Tetragonal WRuIrAl from first principles

WRuIrAl was modelled from NbRuIrAl (P4mm; itself made from RuAl by substitution) by replacing Nb by W.

Structure relaxed by r2SCAN in our DFT code. Relaxed separately: PBEsol (our DFT code).

Computing times, on virtual CPUs of a shared Intel Xeon (Granite Rapids) server
Method | k-points | One run
r2SCAN (our DFT code) | 12×12×6 | 68 s on 1 CPU
r2SCAN (VASP) | 12×12×6 | not given
PBEsol (our DFT code) | 12×12×6 | 34 s on 1 CPU
SCAN (VASP) | 12×12×6 | not given
One run is the wall time to compute the 4-atom cell from scratch, at fixed geometry with those k-points, plus any analysis of its bands, orbitals and charges, which differs between methods.

The plasma energy is the unscreened one, from the bands' slopes on the Fermi surface, which was sampled on a fine grid of its own, and not on the k-mesh. It is not the plasmon's energy, which is shifted by transitions between bands. Among metals that have been measured, Drude fits to optical data mostly come within 10% of such values for simple and noble metals. They are up to about 40% lower for transition metals and their compounds, and lower still for strongly correlated ones. The mean over directions is a root mean square. Spin-orbit coupling can matter with Ir and W: in tests on metals with 5d elements, it lowered the plasma energy by 5% typically and 17% at most. The product ρλ of resistivity and mean free path follows from the Fermi surface alone, which was sampled on a fine grid of its own, and not on the k-mesh. It assumes one mean free path λ for all electrons, and gives neither ρ nor λ by itself. The smaller it is, the less resistivity a thin film's or wire's surfaces add. As a guide to real films it is rough: among metals that have been measured, fits to resistivity against thickness match it for some, and are larger for most, at times tenfold. The mean over directions is a harmonic one. Spin-orbit coupling can matter with Ir and W: in tests on W and Pt, it raised ρλ by 10 to 25%.

The crystal is tetragonal (P4mm). Its primitive cell in POSCAR format:
WRuIrAl
1.0
2.8614 0 0
0 2.8614 0
0 0 6.8667
Al W Ru Ir
1 1 1 1
Direct
0 0 0.4952
0 0 0.0064
0.5 0.5 0.2657
0.5 0.5 0.7328

Method | Formation energy (eV/atom) | Volume per atom (Å³) | Drude plasma energy (mean over directions), in eV | Resistivity times mean free path, ρλ (mean over directions), in 10⁻¹⁶ Ω m²
r2SCAN | −0.507 | 14.06 | 6.46 | 8.06
PBEsol | −0.466 | 13.94 | 6.43 | 7.95

It has no band gap in r2SCAN, and the states at the Fermi level are mainly W d and Ru d.

At 0 K, the machine-learned potential MACE-MPA-0 finds no imaginary vibration in a supercell of 16 atoms.